Crystal record: K2SiH6 (P-3m1)

The starting structure is a calculated one from the Alexandria database (agm005583057).

Method
r2SCAN: meta-GGA DFT (our DFT code), gave the structure
HSE06: hybrid DFT (our DFT code), at the r2SCAN geometry
PBEsol: plane-wave DFT (our DFT code), relaxed for itself

Computing times, on virtual CPUs of a shared AMD EPYC server
Method | k-points | One run
r2SCAN (our DFT code) | 5×5×5 | 16 s on 1 CPU
PBEsol (our DFT code) | 5×5×5 | 11 s on 1 CPU
r2SCAN+D3(BJ) (our DFT code) | 5×5×5 | 8 s on 1 CPU
rMS-RPBEl (VASP) | 5×5×5 | not given
DD-RSH-CAM (VASP) | 3×3×3 | not given
HSE06 (our DFT code) | 3×3×3 | 14 s on 1 CPU
RPA@r2SCAN (VASP) | n/a | not given
One run is the wall time to compute the 9-atom cell from scratch, at fixed geometry with those k-points, plus any analysis of its bands, orbitals and charges, which differs between methods. One run of DD-RSH-CAM (VASP) leaves out the run for its permittivity. The RPA's time for a cell covers about twenty starts of its program, on the primitive cell and several k-meshes, which count as one run.

Properties
Band gap (eV): r2SCAN gives 2.25, HSE06 gives 2.78, PBEsol gives 1.51
Formation energy (eV/atom): r2SCAN gives −0.233, PBEsol gives −0.200
Volume per atom (Å³): r2SCAN gives 12.25, PBEsol gives 11.89
Mean static permittivity: r2SCAN gives 6.6, PBEsol gives 7.1
Bulk modulus (GPa): PBEsol gives 21
Harmonic-mean electron mass (m_e): r2SCAN gives 0.443, PBEsol gives 0.430

In r2SCAN the gap is indirect; the valence edge is mainly H s; the conduction edge is mainly K s and Si s. rMS-RPBEl in the program VASP disagrees on the volume per atom, giving 14.51 Å³. The hybrid DD-RSH-CAM in the program VASP disagrees on the band gap, giving 4.21 eV. The cohesive energies that follow leave out zero-point motion and spin-orbit coupling. Auxiliary-field quantum Monte Carlo (AFQMC, in our DFT code with VASP) gives a cohesive energy of 2.50 ± 0.05 eV/atom at the r2SCAN geometry, while PBEsol gives 2.50, r2SCAN gives 2.50, Hartree-Fock gives 1.76 and the RPA on Hartree-Fock's orbitals gives 2.34.

Experiment
A sample of this composition has been made, with a cell that fits Fm-3m (Puhakainen, 2013).

Stability
At 0 K, r2SCAN finds no imaginary vibration at the zone centre. The RPA's numerical error is about 5 meV per atom in a crystal with a clear gap and 15 in one without, or at times three times that, so it doesn't resolve smaller differences. In RPA@r2SCAN (VASP), at the r2SCAN geometry, this crystal's formation energy from the elements is −0.210 eV/atom.

Structure
Trigonal, P-3m1 (No. 164), with a = 5.336 Å, c = 4.472 Å
H 6i (0.1431, 0.2861, 0.204)
Si 1a (0, 0, 0)
K 2d (2/3, 1/3, 0.270)

Si has 6 H at 1.61 Å.